Crystal record: ZrTi2CdIn2 (I4/mmm)

ZrTi2CdIn2 was derived from Zr3ZnIn2 (P4/mmm) by replacing 66.7% of the Zr by Ti in an ordered pattern, then replacing Zn by Cd.

Method
We optimised the atoms and lattice with plane-wave r2SCAN, keeping the symmetry. For comparison we relaxed it with the hybrid HSE06, PBEsol and the machine-learned potential PET-OMat-S.

Computing times, on virtual CPUs of a shared AMD EPYC server
Method | k-points | One run
r2SCAN | 7×7×7 | 79 s on 1 CPU
PBEsol | 7×7×7 | 56 s on 1 CPU
r2SCAN+SOC | 7×7×7 | 2 min on 2 CPUs
HSE06 | 7×7×7 | 60 s on 16 CPUs
PET-OMat-S | n/a | under 1 s on 1 CPU
One run is the wall time to compute the 12-atom cell from scratch, at fixed geometry with those k-points, plus any analysis of its bands, orbitals and charges, which differs between methods.

HSE06 tends to make a metal's bands too wide and its moments too large, so a GGA is often nearer to measurement. The density of states is a broadened average over interpolated bands, and can be 20% or more from the value at the Fermi level itself.

Structure
The crystal is tetragonal (I4/mmm). Its primitive cell in fractional coordinates:
a, b, c = 4.258, 4.258, 13.42 Å; α, β, γ = 99.13°, 99.13°, 90°
Cd 0.25 0.75 0.5
Cd 0.75 0.25 0.5
Ti 0 0 0
Ti 0.5 0.5 0
Ti 0.1654 0.1654 0.3307
Ti 0.8346 0.8346 0.6693
Zr 0.6658 0.6658 0.3317
Zr 0.3342 0.3342 0.6683
In 0.0807 0.5807 0.1614
In 0.5807 0.0807 0.1614
In 0.4193 0.9193 0.8386
In 0.9193 0.4193 0.8386

Properties
Property | r2SCAN | HSE06 | PBEsol | PET-OMat-S
Formation energy (eV/atom) | −0.222 | −0.183 | −0.204 | −0.148
Volume per atom (Å³) | 19.76 | 19.76 | 19.16 | 20.11
Bulk modulus (GPa) | n/a | n/a | 106 | 89
Density of states within 0.4 eV of E_F (states/eV per atom) | 0.82 | 0.63 | 0.89 | n/a
Shear modulus (GPa) | n/a | n/a | 56 | 41
Debye temperature from elasticity (K) | n/a | n/a | 336 | 290

It has no band gap in r2SCAN, and the states at the Fermi level are mainly Ti d and Zr d. It has none in HSE06 either.

Stability
At 0 K, r2SCAN finds no imaginary vibration at the zone centre.